Relaxed structures: SnO2

Films of SnO2 with (101) faces were cut to different thicknesses. Each has the bulk's composition, and bare surfaces. The in-plane lattice was held at the bulk's, and all atoms relaxed.

The (101) surface of SnO2 (P42/mnm), 5.3 Å film, relaxed in HSE06:
12
Lattice="4.7554 0 0 0 5.7254 0 0 0 17.296" pbc="T T F"
O 1.446 2.758 6.506
O 0.932 5.621 6.506
Sn 2.144 1.167 7.402
Sn 0.234 4.03 7.402
O 3.821 2.299 7.986
O 3.313 5.162 7.986
O 1.443 0.929 9.31
O 0.935 3.792 9.31
Sn 4.522 2.061 9.894
Sn 2.611 4.924 9.894
O 3.824 0.47 10.79
O 3.309 3.333 10.79

The (101) surface of SnO2 (P42/mnm), 5.3 Å film, relaxed in PBEsol:
12
Lattice="4.7692 0 0 0 5.7499 0 0 0 17.296" pbc="T T F"
O 1.487 2.803 6.478
O 0.898 5.678 6.478
Sn 2.14 1.183 7.399
Sn 0.245 4.058 7.399
O 3.851 2.304 7.967
O 3.303 5.179 7.967
O 1.466 0.938 9.329
O 0.918 3.813 9.329
Sn 4.524 2.059 9.897
Sn 2.63 4.934 9.897
O 3.872 0.439 10.818
O 3.282 3.314 10.818

The (101) surface of SnO2 (P42/mnm), 5.3 Å film, relaxed in r2SCAN:
12
Lattice="4.7601 0 0 0 5.7361 0 0 0 17.296" pbc="T T F"
O 1.475 2.785 6.5
O 0.905 5.653 6.5
Sn 2.152 1.172 7.395
Sn 0.228 4.04 7.395
O 3.838 2.297 7.979
O 3.302 5.165 7.979
O 1.458 0.937 9.317
O 0.922 3.805 9.317
Sn 4.532 2.062 9.901
Sn 2.608 4.931 9.901
O 3.855 0.449 10.796
O 3.285 3.317 10.796

The (101) surface of SnO2 (P42/mnm), 8.0 Å film, relaxed in HSE06:
18
Lattice="4.7554 0 0 0 5.7254 0 0 0 19.9601" pbc="T T F"
O 1.486 2.737 6.517
O 0.892 5.6 6.517
Sn 2.205 1.125 7.369
Sn 0.173 3.988 7.369
O 3.863 2.286 8.061
O 3.27 5.149 8.061
O 1.468 0.966 9.249
O 0.909 3.828 9.249
Sn 0 2.152 9.98
Sn 2.378 5.015 9.98
O 3.846 0.476 10.711
O 3.287 3.339 10.711
O 0.892 2.018 11.899
O 1.486 4.881 11.899
Sn 4.582 0.317 12.591
Sn 2.551 3.179 12.591
O 3.269 1.567 13.443
O 3.864 4.43 13.443

The (101) surface of SnO2 (P42/mnm), 8.0 Å film, relaxed in PBEsol:
18
Lattice="4.7692 0 0 0 5.7499 0 0 0 19.9601" pbc="T T F"
O 1.529 2.791 6.484
O 0.855 5.666 6.484
Sn 2.207 1.145 7.353
Sn 0.177 4.02 7.353
O 3.893 2.294 8.042
O 3.261 5.169 8.042
O 1.492 0.988 9.253
O 0.892 3.863 9.253
Sn 0 2.161 9.98
Sn 2.385 5.036 9.98
O 3.877 0.459 10.707
O 3.277 3.334 10.707
O 0.876 2.028 11.918
O 1.508 4.903 11.918
Sn 4.592 0.302 12.608
Sn 2.562 3.177 12.608
O 3.24 1.532 13.476
O 3.914 4.407 13.476

The (101) surface of SnO2 (P42/mnm), 8.0 Å film, relaxed in r2SCAN:
18
Lattice="4.7601 0 0 0 5.7361 0 0 0 19.9601" pbc="T T F"
O 1.509 2.773 6.509
O 0.871 5.641 6.509
Sn 2.212 1.14 7.359
Sn 0.168 4.008 7.359
O 3.874 2.288 8.052
O 3.266 5.156 8.052
O 1.481 0.979 9.251
O 0.899 3.847 9.251
Sn 0 2.156 9.98
Sn 2.38 5.024 9.98
O 3.861 0.465 10.71
O 3.279 3.333 10.71
O 0.886 2.024 11.908
O 1.494 4.892 11.908
Sn 4.592 0.305 12.601
Sn 2.548 3.173 12.601
O 3.251 1.539 13.451
O 3.889 4.407 13.451

The (101) surface of SnO2 (P42/mnm), 10.7 Å film, relaxed in HSE06:
24
Lattice="4.7554 0 0 0 5.7254 0 0 0 22.6242" pbc="T T F"
O 1.47 2.733 6.518
O 0.908 5.596 6.518
Sn 2.188 1.131 7.387
Sn 0.19 3.994 7.387
O 3.842 2.292 8.07
O 3.291 5.154 8.07
O 1.463 0.95 9.262
O 0.915 3.813 9.262
Sn 4.703 2.139 9.976
Sn 2.431 5.001 9.976
O 3.868 0.465 10.79
O 3.265 3.327 10.79
O 0.888 2.053 11.834
O 1.49 4.916 11.834
Sn 0.053 0.379 12.648
Sn 2.325 3.242 12.648
O 3.292 1.568 13.363
O 3.841 4.431 13.363
O 0.913 0.226 14.554
O 1.464 3.089 14.554
Sn 2.568 1.387 15.237
Sn 4.565 4.25 15.237
O 3.847 2.648 16.107
O 3.286 5.51 16.107

The (101) surface of SnO2 (P42/mnm), 10.7 Å film, relaxed in PBEsol:
24
Lattice="4.7692 0 0 0 5.7499 0 0 0 22.6242" pbc="T T F"
O 1.512 2.791 6.473
O 0.873 5.666 6.473
Sn 2.187 1.157 7.363
Sn 0.197 4.032 7.363
O 3.869 2.309 8.042
O 3.284 5.184 8.042
O 1.481 0.974 9.257
O 0.903 3.849 9.257
Sn 4.713 2.152 9.967
Sn 2.441 5.027 9.967
O 3.891 0.46 10.785
O 3.263 3.335 10.785
O 0.878 2.068 11.84
O 1.506 4.943 11.84
Sn 0.056 0.376 12.657
Sn 2.329 3.251 12.657
O 3.288 1.555 13.367
O 3.866 4.43 13.367
O 0.9 0.22 14.583
O 1.485 3.095 14.583
Sn 2.582 1.372 15.261
Sn 4.572 4.247 15.261
O 3.897 2.613 16.151
O 3.257 5.488 16.151

The (101) surface of SnO2 (P42/mnm), 10.7 Å film, relaxed in r2SCAN:
24
Lattice="4.7601 0 0 0 5.7361 0 0 0 22.6242" pbc="T T F"
O 1.494 2.771 6.504
O 0.886 5.639 6.504
Sn 2.194 1.147 7.373
Sn 0.186 4.015 7.373
O 3.854 2.299 8.057
O 3.286 5.167 8.057
O 1.474 0.966 9.259
O 0.906 3.834 9.259
Sn 4.71 2.146 9.973
Sn 2.43 5.014 9.973
O 3.877 0.461 10.785
O 3.263 3.329 10.785
O 0.883 2.061 11.839
O 1.497 4.929 11.839
Sn 0.05 0.376 12.651
Sn 2.33 3.244 12.651
O 3.286 1.556 13.365
O 3.854 4.424 13.365
O 0.906 0.224 14.567
O 1.474 3.092 14.567
Sn 2.566 1.375 15.251
Sn 4.574 4.243 15.251
O 3.874 2.62 16.121
O 3.266 5.488 16.121

The (101) surface of SnO2 (P42/mnm), 13.3 Å film, relaxed in HSE06:
30
Lattice="4.7554 0 0 0 5.7254 0 0 0 25.2883" pbc="T T F"
O 1.47 2.724 6.523
O 0.908 5.587 6.523
Sn 2.191 1.122 7.391
Sn 0.187 3.985 7.391
O 3.842 2.288 8.082
O 3.291 5.151 8.082
O 1.457 0.942 9.262
O 0.921 3.805 9.262
Sn 4.718 2.137 9.988
Sn 2.415 5 9.988
O 3.847 0.472 10.795
O 3.286 3.335 10.795
O 0.889 2.04 11.845
O 1.489 4.902 11.845
Sn 0 0.366 12.644
Sn 2.378 3.228 12.644
O 3.267 1.554 13.443
O 3.867 4.417 13.443
O 0.909 0.259 14.493
O 1.469 3.122 14.493
Sn 2.341 1.457 15.301
Sn 0.037 4.319 15.301
O 3.834 2.651 16.026
O 3.299 5.514 16.026
O 1.465 1.306 17.206
O 0.913 4.169 17.206
Sn 4.569 2.471 17.897
Sn 2.564 5.334 17.897
O 3.848 0.87 18.765
O 3.285 3.732 18.765

The (101) surface of SnO2 (P42/mnm), 13.3 Å film, relaxed in PBEsol:
30
Lattice="4.7692 0 0 0 5.7499 0 0 0 25.2883" pbc="T T F"
O 1.512 2.784 6.469
O 0.873 5.659 6.469
Sn 2.191 1.151 7.358
Sn 0.193 4.026 7.358
O 3.869 2.309 8.046
O 3.285 5.184 8.046
O 1.473 0.969 9.247
O 0.912 3.844 9.247
Sn 4.731 2.156 9.971
Sn 2.423 5.031 9.971
O 3.865 0.477 10.781
O 3.289 3.352 10.781
O 0.884 2.056 11.842
O 1.5 4.931 11.842
Sn 0 0.367 12.644
Sn 2.385 3.242 12.644
O 3.269 1.553 13.447
O 3.885 4.428 13.447
O 0.904 0.257 14.507
O 1.48 3.132 14.507
Sn 2.346 1.453 15.318
Sn 0.038 4.328 15.318
O 3.857 2.641 16.041
O 3.297 5.516 16.041
O 1.484 1.301 17.242
O 0.901 4.175 17.242
Sn 4.576 2.459 17.93
Sn 2.578 5.334 17.93
O 3.897 0.826 18.819
O 3.257 3.701 18.819

The (101) surface of SnO2 (P42/mnm), 13.3 Å film, relaxed in r2SCAN:
30
Lattice="4.7601 0 0 0 5.7361 0 0 0 25.2883" pbc="T T F"
O 1.494 2.766 6.505
O 0.886 5.634 6.505
Sn 2.198 1.143 7.373
Sn 0.182 4.011 7.373
O 3.853 2.299 8.066
O 3.287 5.167 8.066
O 1.466 0.962 9.255
O 0.914 3.83 9.255
Sn 4.725 2.149 9.98
Sn 2.415 5.017 9.98
O 3.855 0.474 10.787
O 3.285 3.342 10.787
O 0.887 2.05 11.846
O 1.493 4.918 11.846
Sn 0 0.366 12.644
Sn 2.38 3.234 12.644
O 3.267 1.55 13.443
O 3.873 4.418 13.443
O 0.905 0.258 14.502
O 1.475 3.126 14.502
Sn 2.345 1.452 15.308
Sn 0.035 4.32 15.308
O 3.846 2.639 16.034
O 3.294 5.507 16.034
O 1.473 1.302 17.223
O 0.907 4.17 17.223
Sn 4.578 2.458 17.915
Sn 2.562 5.326 17.915
O 3.874 0.835 18.783
O 3.266 3.703 18.783
